Relaxed structures: Zr2CuAs4

One point defect at a time was put into Zr2CuAs4: Zr-on-Cu antisite; As vacancy (site 2 of 3); Kr interstitial. The perfect cell has 28 atoms. Its lattice was held, and the atoms relaxed.

Zr2CuAs4 (P-4m2), relaxed in PBEsol:
{"group": "P-4m2", "cell": {"a": 3.745, "c": 8.973}, "sites": [["As", "1c", 0.5, 0.5, 0.5], ["As", "1d", 0, 0, 0.5], ["As", "2g", 0, 0.5, 0.839], ["Cu", "1a", 0, 0, 0], ["Zr", "2g", 0, 0.5, 0.2646]]}

A neutral Zr-on-Cu antisite in Zr2CuAs4 (P-4m2), 28-atom cell, relaxed in r2SCAN:
{"group": "I-4m2", "cell": {"a": 7.518, "c": 18.366}, "sites": [["As", "2c", 0, 0.5, 0.25], ["As", "2d", 0, 0.5, 0.75], ["As", "4e", 0, 0, 0.2491], ["As", "8h", 0.2494, 0.2506, 0.75], ["As", "8i", 0, 0.2491, 0.4188], ["As", "8i", 0, 0.2593, 0.912], ["Cu", "2b", 0, 0, 0.5], ["Cu", "4f", 0, 0.5, 0.0002], ["Zr", "2a", 0, 0, 0], ["Zr", "8i", 0, 0.2463, 0.6369], ["Zr", "8i", 0, 0.2594, 0.1386]]}

A neutral Zr-on-Cu antisite in Zr2CuAs4 (P-4m2), 28-atom cell, relaxed in PBEsol:
{"group": "I-4m2", "cell": {"a": 7.491, "c": 17.945}, "sites": [["As", "2c", 0, 0.5, 0.25], ["As", "2d", 0, 0.5, 0.75], ["As", "4e", 0, 0, 0.251], ["As", "8h", 0.2496, 0.2504, 0.25], ["As", "8i", 0, 0.2496, 0.919], ["As", "8i", 0, 0.2592, 0.4109], ["Cu", "2a", 0, 0, 0], ["Cu", "4f", 0, 0.5, 0.0006], ["Zr", "2b", 0, 0, 0.5], ["Zr", "8i", 0, 0.2465, 0.1353], ["Zr", "8i", 0, 0.2594, 0.6368]]}

A neutral As vacancy (site 2 of 3) in Zr2CuAs4 (P-4m2), 28-atom cell, relaxed in r2SCAN:
{"group": "I-4m2", "cell": {"a": 7.518, "c": 18.366}, "sites": [["As", "2b", 0, 0, 0.5], ["As", "4f", 0, 0.5, 0.0009], ["As", "8g", 0.2377, 0.2377, 0], ["As", "8i", 0, 0.2465, 0.1673], ["As", "8i", 0, 0.249, 0.6696], ["Cu", "2c", 0, 0.5, 0.25], ["Cu", "2d", 0, 0.5, 0.75], ["Cu", "4e", 0, 0, 0.25], ["Zr", "8i", 0, 0.2491, 0.3845], ["Zr", "8i", 0, 0.2548, 0.8828]]}

A neutral As vacancy (site 2 of 3) in Zr2CuAs4 (P-4m2), 28-atom cell, relaxed in PBEsol:
{"group": "I-4m2", "cell": {"a": 7.491, "c": 17.945}, "sites": [["As", "2b", 0, 0, 0.5], ["As", "4f", 0, 0.5, 0.0007], ["As", "8g", 0.2371, 0.2371, 0], ["As", "8i", 0, 0.247, 0.1671], ["As", "8i", 0, 0.2491, 0.6696], ["Cu", "2c", 0, 0.5, 0.25], ["Cu", "2d", 0, 0.5, 0.75], ["Cu", "4e", 0, 0, 0.25], ["Zr", "8i", 0, 0.249, 0.383], ["Zr", "8i", 0, 0.2539, 0.8813]]}

A neutral Kr interstitial in Zr2CuAs4 (P-4m2), 28-atom cell, relaxed in r2SCAN:
29
Lattice="0 7.5177 0 -7.5177 0 0 3.7589 3.7589 9.1828" pbc="T T T"
Kr -0.691 0.691 0
Cu -3.802 3.802 0
Cu -5.701 5.701 0
Cu -3.879 7.559 0.111
As -5.745 3.703 1.483
As -1.893 3.756 1.452
As -5.701 7.493 1.667
As -2.174 7.398 1.974
Zr -3.826 1.891 2.495
Zr -0.09 1.913 2.545
Zr -0.067 5.607 2.52
Zr -3.906 5.573 2.568
As 1.84 1.919 4.591
As -1.925 1.96 4.576
As -3.792 3.775 4.602
As -0.032 3.791 4.591
As -1.912 5.671 4.591
As 1.799 5.684 4.607
As -3.806 7.565 4.591
As -0.016 7.551 4.581
Zr 1.846 3.849 6.638
Zr -1.815 7.665 6.615
Zr -1.849 3.826 6.663
Zr 1.868 7.585 6.688
As -3.639 5.933 7.209
As -3.735 9.46 7.516
As 0.003 5.651 7.731
As 0.056 9.504 7.699
Cu -3.8 7.638 9.072

A neutral Kr interstitial in Zr2CuAs4 (P-4m2), 28-atom cell, relaxed in PBEsol:
29
Lattice="0 7.4909 0 -7.4909 0 0 3.7455 3.7455 8.9727" pbc="T T T"
Kr -0.646 0.646 0
Cu -3.803 3.803 0
Cu -5.691 5.691 0
Cu -3.832 7.526 0.13
As -1.885 3.756 1.399
As -5.728 3.686 1.451
As -5.67 7.487 1.652
As -2.147 7.394 1.977
Zr -3.805 1.922 2.408
Zr -0.095 1.921 2.45
Zr -0.058 5.59 2.428
Zr -3.887 5.546 2.477
As 1.831 1.915 4.486
As -1.916 1.956 4.474
As -3.781 3.765 4.51
As -0.033 3.778 4.486
As -1.901 5.646 4.486
As 1.789 5.661 4.499
As -3.787 7.532 4.486
As -0.02 7.526 4.463
Zr -1.845 3.803 6.545
Zr 1.825 3.84 6.523
Zr -1.8 7.632 6.496
Zr 1.823 7.551 6.564
As -3.649 5.892 6.996
As -3.741 9.416 7.321
As 0.059 9.473 7.521
As -0.01 5.63 7.574
Cu -3.781 7.578 8.843
